Relaxed structures: TiB

Films of TiB with (001) faces were cut to different thicknesses. Each has the bulk's composition, and bare surfaces. The in-plane lattice was held at the bulk's, and all atoms relaxed.

TiB (Pnma), relaxed in LDA (Quantum ESPRESSO):
{"group": "Pnma", "cell": {"a": 6.01, "b": 3.009, "c": 4.492}, "sites": [["B", "4c", 0.0301, 0.25, 0.5995], ["Ti", "4c", 0.1771, 0.25, 0.1217]]}

The (001) surface of TiB (Pnma), 4.5 Å film, relaxed in LDA (Quantum ESPRESSO):
8
Lattice="6.0094 0 0 0 3.0088 0 0 0 16.3402" pbc="T T F"
Ti 1.248 0.752 6.531
B 2.718 2.257 6.972
Ti 4.903 2.257 7.375
B 3.15 0.752 7.71
B 0.145 0.752 8.63
Ti 1.899 2.257 8.965
B 5.722 2.257 9.369
Ti 4.252 0.752 9.809

The (001) surface of TiB (Pnma), 6.7 Å film, relaxed in LDA (Quantum ESPRESSO):
12
Lattice="6.0094 0 0 0 3.0088 0 0 0 18.5875" pbc="T T F"
Ti 1.144 0.752 6.493
B 2.692 2.257 6.81
B 3.147 0.752 7.471
Ti 4.931 2.257 7.597
B 0.189 0.752 8.834
Ti 1.916 2.257 8.85
Ti 4.093 0.752 9.738
B 5.82 2.257 9.754
Ti 1.078 0.752 10.99
B 2.862 2.257 11.117
B 3.317 0.752 11.778
Ti 4.866 2.257 12.094

The (001) surface of TiB (Pnma), 9.0 Å film, relaxed in LDA (Quantum ESPRESSO):
16
Lattice="6.0094 0 0 0 3.0088 0 0 0 20.8349" pbc="T T F"
Ti 1.171 0.752 6.473
B 2.706 2.257 6.796
B 3.168 0.752 7.496
Ti 4.936 2.257 7.592
B 0.194 0.752 8.811
Ti 1.944 2.257 8.822
B 5.839 2.257 9.702
Ti 4.08 0.752 9.826
Ti 1.076 0.752 11.009
B 2.834 2.257 11.132
B 3.199 0.752 12.024
Ti 4.948 2.257 12.013
Ti 1.931 2.257 13.243
B 0.163 0.752 13.339
B 5.711 2.257 14.039
Ti 4.176 0.752 14.362
